Relaxed structures: Mn3Si

The amount of Ge in Mn3Si was varied, by putting it in place of one Si atom in cells of 32 and 16 atoms. In each cell the atoms and the lattice relaxed.

Mn3Si (Fm-3m), spin-polarized, relaxed in revTPSS (VASP) (doubtful):
{"group": "Fm-3m", "cell": {"a": 5.552}, "sites": [["Mn", "4b", 0, 0, 0.5], ["Mn", "8c", 0.25, 0.25, 0.25], ["Si", "4a", 0, 0, 0]]}

Ge substituting for Si in Mn3Si (Fm-3m), 12.5% Ge, spin-polarized, relaxed in PBEsol (VASP) (doubtful):
{"group": "Fm-3m", "cell": {"a": 11.16}, "sites": [["Ge", "4a", 0, 0, 0], ["Mn", "8c", 0.25, 0.25, 0.25], ["Mn", "24e", 0, 0, 0.2507], ["Mn", "32f", 0.1247, 0.1247, 0.3753], ["Mn", "32f", 0.1264, 0.1264, 0.1264], ["Si", "4b", 0, 0, 0.5], ["Si", "24d", 0, 0.25, 0.25]]}

Ge substituting for Si in Mn3Si (Fm-3m), 25% Ge, spin-polarized, relaxed in PBEsol (VASP) (doubtful):
{"group": "Pm-3m", "cell": {"a": 5.594}, "sites": [["Ge", "1a", 0, 0, 0], ["Mn", "1b", 0.5, 0.5, 0.5], ["Mn", "3d", 0, 0, 0.5], ["Mn", "8g", 0.2523, 0.2523, 0.2523], ["Si", "3c", 0, 0.5, 0.5]]}

Ge substituting for Si in Mn3Si (Fm-3m), 25% Ge, spin-polarized, relaxed in revTPSS (VASP) (doubtful):
{"group": "Pm-3m", "cell": {"a": 5.578}, "sites": [["Ge", "1a", 0, 0, 0], ["Mn", "1b", 0.5, 0.5, 0.5], ["Mn", "3d", 0, 0, 0.5], ["Mn", "8g", 0.2523, 0.2523, 0.2523], ["Si", "3c", 0, 0.5, 0.5]]}
